Relaxed structures: SnTe

In SnTe, one Sn atom in 16 was replaced by Li, Mo or Cd. All runs used one cell of 32 atoms, in which the atoms and the lattice relaxed.

Li substituting for Sn in SnTe (Fm-3m), 1 in 16, relaxed in r2SCAN:
{"group": "Im-3m", "cell": {"a": 12.665}, "sites": [["Li", "2a", 0, 0, 0], ["Sn", "6b", 0, 0, 0.5], ["Sn", "24h", 0, 0.2485, 0.2485], ["Te", "8c", 0.25, 0.25, 0.25], ["Te", "12d", 0, 0.25, 0.5], ["Te", "12e", 0, 0, 0.2468]]}

Li substituting for Sn in SnTe (Fm-3m), 1 in 16, relaxed in PBEsol:
{"group": "Im-3m", "cell": {"a": 12.506}, "sites": [["Li", "2a", 0, 0, 0], ["Sn", "6b", 0, 0, 0.5], ["Sn", "24h", 0, 0.2487, 0.2487], ["Te", "8c", 0.25, 0.25, 0.25], ["Te", "12d", 0, 0.25, 0.5], ["Te", "12e", 0, 0, 0.2461]]}

Li substituting for Sn in SnTe (Fm-3m), 1 in 16, relaxed in r2SCAN+rVV10:
{"group": "Im-3m", "cell": {"a": 12.583}, "sites": [["Li", "2a", 0, 0, 0], ["Sn", "6b", 0, 0, 0.5], ["Sn", "24h", 0, 0.2486, 0.2486], ["Te", "8c", 0.25, 0.25, 0.25], ["Te", "12d", 0, 0.25, 0.5], ["Te", "12e", 0, 0, 0.2463]]}

Li substituting for Sn in SnTe (Fm-3m), 1 in 16, relaxed in HSE06:
{"group": "Im-3m", "cell": {"a": 12.627}, "sites": [["Li", "2a", 0, 0, 0], ["Sn", "6b", 0, 0, 0.5], ["Sn", "24h", 0, 0.2482, 0.2482], ["Te", "8c", 0.25, 0.25, 0.25], ["Te", "12d", 0, 0.25, 0.5], ["Te", "12e", 0, 0, 0.2465]]}

Mo substituting for Sn in SnTe (Fm-3m), 1 in 16, spin-polarized, relaxed in r2SCAN:
{"group": "Im-3m", "cell": {"a": 12.669}, "sites": [["Mo", "2a", 0, 0, 0], ["Sn", "6b", 0, 0, 0.5], ["Sn", "24h", 0, 0.2492, 0.2492], ["Te", "8c", 0.25, 0.25, 0.25], ["Te", "12d", 0, 0.25, 0.5], ["Te", "12e", 0, 0, 0.2348]]}

Mo substituting for Sn in SnTe (Fm-3m), 1 in 16, spin-polarized, relaxed in PBEsol:
{"group": "Im-3m", "cell": {"a": 12.494}, "sites": [["Mo", "2a", 0, 0, 0], ["Sn", "6b", 0, 0, 0.5], ["Sn", "24h", 0, 0.2492, 0.2492], ["Te", "8c", 0.25, 0.25, 0.25], ["Te", "12d", 0, 0.25, 0.5], ["Te", "12e", 0, 0, 0.2284]]}

Mo substituting for Sn in SnTe (Fm-3m), 1 in 16, spin-polarized, relaxed in r2SCAN+rVV10:
{"group": "Im-3m", "cell": {"a": 12.589}, "sites": [["Mo", "2a", 0, 0, 0], ["Sn", "6b", 0, 0, 0.5], ["Sn", "24h", 0, 0.2493, 0.2493], ["Te", "8c", 0.25, 0.25, 0.25], ["Te", "12d", 0, 0.25, 0.5], ["Te", "12e", 0, 0, 0.235]]}

Mo substituting for Sn in SnTe (Fm-3m), 1 in 16, spin-polarized, relaxed in HSE06:
{"group": "Im-3m", "cell": {"a": 12.638}, "sites": [["Mo", "2a", 0, 0, 0], ["Sn", "6b", 0, 0, 0.5], ["Sn", "24h", 0, 0.2493, 0.2493], ["Te", "8c", 0.25, 0.25, 0.25], ["Te", "12d", 0, 0.25, 0.5], ["Te", "12e", 0, 0, 0.2336]]}

Cd substituting for Sn in SnTe (Fm-3m), 1 in 16, relaxed in r2SCAN:
{"group": "Im-3m", "cell": {"a": 12.702}, "sites": [["Cd", "2a", 0, 0, 0], ["Sn", "6b", 0, 0, 0.5], ["Sn", "24h", 0, 0.2494, 0.2494], ["Te", "8c", 0.25, 0.25, 0.25], ["Te", "12d", 0, 0.25, 0.5], ["Te", "12e", 0, 0, 0.2448]]}

Cd substituting for Sn in SnTe (Fm-3m), 1 in 16, relaxed in PBEsol:
{"group": "Im-3m", "cell": {"a": 12.54}, "sites": [["Cd", "2a", 0, 0, 0], ["Sn", "6b", 0, 0, 0.5], ["Sn", "24h", 0, 0.2494, 0.2494], ["Te", "8c", 0.25, 0.25, 0.25], ["Te", "12d", 0, 0.25, 0.5], ["Te", "12e", 0, 0, 0.2445]]}

Cd substituting for Sn in SnTe (Fm-3m), 1 in 16, relaxed in r2SCAN+rVV10:
{"group": "Im-3m", "cell": {"a": 12.62}, "sites": [["Cd", "2a", 0, 0, 0], ["Sn", "6b", 0, 0, 0.5], ["Sn", "24h", 0, 0.2494, 0.2494], ["Te", "8c", 0.25, 0.25, 0.25], ["Te", "12d", 0, 0.25, 0.5], ["Te", "12e", 0, 0, 0.2448]]}

Cd substituting for Sn in SnTe (Fm-3m), 1 in 16, relaxed in HSE06:
{"group": "Im-3m", "cell": {"a": 12.687}, "sites": [["Cd", "2a", 0, 0, 0], ["Sn", "6b", 0, 0, 0.5], ["Sn", "24h", 0, 0.2498, 0.2498], ["Te", "8c", 0.25, 0.25, 0.25], ["Te", "12d", 0, 0.25, 0.5], ["Te", "12e", 0, 0, 0.2451]]}
